Relaxed structures: Ag7Cu2

Films of Ag7Cu2 were cut with (0001) or (10-11) faces. Each has the bulk's composition, and bare surfaces. Indices refer to the conventional cell of the ordered crystal (R-3). On the cubic axes of the simpler crystal in which Cu and Ag aren't told apart, (0001) is of the type {111} and (10-11) is of the type {751}. The in-plane lattice was held at the bulk's, and all atoms relaxed.

Ag7Cu2 (R-3), relaxed in r2SCAN+rVV10:
{"group": "R-3", "cell": {"a": 4.905, "c": 20.457}, "sites": [["Ag", "3a", 0, 0, 0], ["Ag", "18f", 0.0003, 0.6608, 0.8917], ["Cu", "6c", 0, 0, 0.3333]]}

The (0001) surface of Ag7Cu2 (R-3), 13.6 Å film, relaxed in r2SCAN:
18
Lattice="4.9351 0 0 -2.4675 4.2739 0 0 0 24.2319" pbc="T T F"
Ag 0.789 1.425 6.475
Ag -1.628 2.878 6.475
Ag 0.839 4.245 6.475
Cu 0 0 8.696
Ag 2.468 1.425 8.692
Cu 0 2.849 8.695
Ag -0.792 1.426 10.91
Ag 1.628 2.875 10.91
Ag -0.837 4.246 10.91
Ag 3.304 0.027 13.321
Ag 0.839 1.399 13.321
Ag 3.259 2.848 13.321
Cu 0 0 15.536
Cu 2.468 1.425 15.536
Ag 0 2.849 15.54
Ag 1.628 0.029 17.757
Ag 4.096 1.396 17.757
Ag 1.679 2.849 17.757

The (0001) surface of Ag7Cu2 (R-3), 13.6 Å film, relaxed in PBEsol:
18
Lattice="4.8789 0 0 -2.4394 4.2252 0 0 0 24.2319" pbc="T T F"
Ag 0.783 1.409 6.521
Ag -1.611 2.843 6.521
Ag 0.828 4.199 6.521
Cu 0 0 8.725
Ag 2.439 1.408 8.723
Cu 0 2.817 8.725
Ag -0.786 1.409 10.926
Ag 1.612 2.84 10.926
Ag -0.826 4.201 10.926
Ag 3.265 0.024 13.306
Ag 0.828 1.385 13.306
Ag 3.225 2.816 13.306
Cu 0 0 15.507
Cu 2.439 1.408 15.507
Ag 0 2.817 15.509
Ag 1.611 0.026 17.711
Ag 4.051 1.383 17.711
Ag 1.656 2.817 17.711

The (0001) surface of Ag7Cu2 (R-3), 13.6 Å film, relaxed in r2SCAN+rVV10:
18
Lattice="4.9046 0 0 -2.4523 4.2475 0 0 0 24.2319" pbc="T T F"
Ag 0.786 1.416 6.501
Ag -1.619 2.859 6.501
Ag 0.833 4.22 6.501
Cu 0 0 8.715
Ag 2.452 1.416 8.711
Cu 0 2.832 8.715
Ag -0.788 1.417 10.92
Ag 1.619 2.857 10.92
Ag -0.831 4.221 10.92
Ag 3.283 0.026 13.312
Ag 0.833 1.391 13.312
Ag 3.24 2.83 13.312
Cu 0 0 15.517
Cu 2.452 1.416 15.517
Ag 0 2.832 15.52
Ag 1.619 0.027 17.731
Ag 4.071 1.388 17.731
Ag 1.667 2.832 17.731

The (10-11) surface of Ag7Cu2 (R-3), 8.3 Å film, relaxed in r2SCAN:
18
Lattice="7.4325 -0.0082 0 -1.6333 4.657 0 0 0 20.8327" pbc="T T F"
Ag 4.269 0.568 6.504
Ag 0.339 3.752 7.347
Cu 5.065 4.456 7.398
Ag 3.049 2.783 7.726
Ag 5.723 2.103 8.345
Ag 0.937 1.274 8.754
Ag 3.713 0.37 9.248
Cu 4.687 4.301 9.824
Ag -0.153 3.504 10.225
Ag 2.694 2.617 10.607
Cu 5.287 1.812 11.008
Ag 0.461 1.094 11.585
Ag 3.237 0.19 12.079
Ag 4.25 4.01 12.487
Ag -0.508 3.338 13.106
Cu 4.909 1.657 13.434
Ag 2.202 2.369 13.485
Ag -0.095 0.896 14.329

The (10-11) surface of Ag7Cu2 (R-3), 8.3 Å film, relaxed in PBEsol:
18
Lattice="7.3628 -0.0028 0 -1.6147 4.6039 0 0 0 20.8327" pbc="T T F"
Ag 4.238 0.568 6.549
Ag 0.363 3.698 7.382
Cu 5.052 4.405 7.397
Ag 3.047 2.764 7.777
Ag 5.691 2.071 8.364
Ag 0.948 1.256 8.769
Ag 3.683 0.377 9.266
Cu 4.648 4.246 9.819
Ag -0.138 3.46 10.218
Ag 2.66 2.594 10.615
Cu 5.236 1.806 11.014
Ag 0.453 1.074 11.566
Ag 3.188 0.195 12.064
Ag 4.194 3.98 12.468
Ag -0.525 3.29 13.056
Cu 4.833 1.646 13.435
Ag 2.159 2.356 13.45
Ag -0.102 0.883 14.284

The (10-11) surface of Ag7Cu2 (R-3), 8.3 Å film, relaxed in r2SCAN+rVV10:
18
Lattice="7.3848 -0.0088 0 -1.6232 4.6282 0 0 0 20.8327" pbc="T T F"
Ag 4.237 0.575 6.513
Ag 0.334 3.725 7.353
Cu 5.036 4.433 7.394
Ag 3.028 2.774 7.742
Ag 5.684 2.09 8.359
Ag 0.933 1.265 8.763
Ag 3.686 0.368 9.253
Cu 4.655 4.275 9.82
Ag -0.15 3.481 10.225
Ag 2.674 2.602 10.607
Cu 5.254 1.799 11.012
Ag 0.462 1.086 11.579
Ag 3.215 0.189 12.07
Ag 4.225 3.984 12.473
Ag -0.504 3.309 13.091
Cu 4.873 1.641 13.439
Ag 2.19 2.358 13.48
Ag -0.089 0.879 14.319
